Computed properties of TaNb3Ni8 (P3m1)

TaNb3Ni8 was modelled from TaNb3Co8 (P3m1; itself made from NbCo2 by substitution) by replacing Co by Ni.

How was it computed?
VASP relaxed the cell in PBEsol, with PBE PAW potentials (Ni, Nb_sv, Ta_pv), a 500 eV cutoff, Gaussian smearing of 0.1 eV. A copy was also relaxed with the machine-learned potential MACE-MPA-0.

Computing times, on virtual CPUs of a shared Intel Xeon server
Method | k-points | One run
PBEsol (VASP) | 8×8×5 | 2.2 min on 6 CPUs
MACE-MPA-0 | n/a | under 1 s on 1 CPU
One run is the wall time to compute the 12-atom cell from scratch, at fixed geometry with those k-points, plus any analysis of its bands, orbitals and charges, which differs between methods.

The properties listed below are for a state with no moment on Ni. The density of states is a broadened average over interpolated bands, and can be 20% or more from the value at the Fermi level itself.

Where are the atoms?
The crystal is trigonal, P3m1 (No. 156), with a = 4.738 Å, c = 7.703 Å. Its sites are Ni 1b (1/3, 2/3, 0.500), 1b (1/3, 2/3, 0.000), 3d (0.1646, 0.3292, 0.251), 3d (0.5020, 0.0039, 0.749); Nb 1c (2/3, 1/3, 0.441), 1a (0, 0, 0.947), 1c (2/3, 1/3, 0.054); Ta 1a (0, 0, 0.559).

What does the calculation predict?
Property | PBEsol | MACE-MPA-0
Formation energy (eV/atom) | −0.232 | −0.200
Volume per atom (Å³) | 12.48 | 13.04
Bulk modulus (GPa) | n/a | 210
Density of states within 0.4 eV of E_F (states/eV per atom) | 1.31 | n/a

It has no band gap in PBEsol, and the states at the Fermi level are mainly Ni d and Nb d.

What is known of its stability?
At 0 K, MACE-MPA-0 finds no imaginary vibration in a supercell of 48 atoms.